Sn5Pb3Si2 (Imm2)

This crystal was built from Sn5Ge3Si2 (Imm2; itself made from Ge by substitution) by replacing Ge by Pb.

How was it computed?
The geometry is from r2SCAN (VASP, 520 eV cutoff) under symmetry constraints. Values from the machine-learned potential PET-MAD-S 1.6 follow a separate relaxation.

Computing times, on virtual CPUs of a shared Intel Xeon server
Method | k-points | One run
r2SCAN (VASP) | 7×7×7 | 3.9 min on 16 CPUs
MS0 (VASP) | 7×7×7 | 7.9 min on 8 CPUs
PET-MAD-S 1.6 | n/a | under 1 s on 1 CPU
One run is the wall time to compute the 10-atom cell from scratch, at fixed geometry with those k-points, plus any analysis of its bands, orbitals and charges, which differs between methods.

The density of states is a broadened average over interpolated bands, and can be 20% or more from the value at the Fermi level itself.

Where are the atoms?
data_Sn5Pb3Si2
_symmetry_space_group_name_H-M 'Imm2'
_symmetry_Int_Tables_number 44
_cell_length_a 4.519
_cell_length_b 4.56
_cell_length_c 32.683
_cell_angle_alpha 90
_cell_angle_beta 90
_cell_angle_gamma 90
loop_
_atom_site_label
_atom_site_fract_x
_atom_site_fract_y
_atom_site_fract_z
Si1 0 0 0.5988
Si2 0 0 0.8003
Pb1 0.5 0 0.1447
Pb2 0 0 0.2026
Pb3 0 0.5 0.4492
Sn1 0 0 0.0037
Sn2 0 0.5 0.055
Sn3 0 0.5 0.2565
Sn4 0.5 0 0.3437
Sn5 0 0 0.3955

What does the calculation predict?
Property | r2SCAN | PET-MAD-S 1.6
Formation energy (eV/atom) | 0.193 | 0.190
Volume per atom (Å³) | 33.67 | 33.80
Bulk modulus (GPa) | n/a | 42
Density of states at E_F (states/eV per atom) | 0.12 | n/a

It has no band gap in r2SCAN, and the states at the Fermi level are mainly Pb p and Sn p.

What is known of its stability?
At 0 K, PET-MAD-S 1.6 finds no imaginary vibration in a supercell of 40 atoms. In r2SCAN it is unstable against its elements.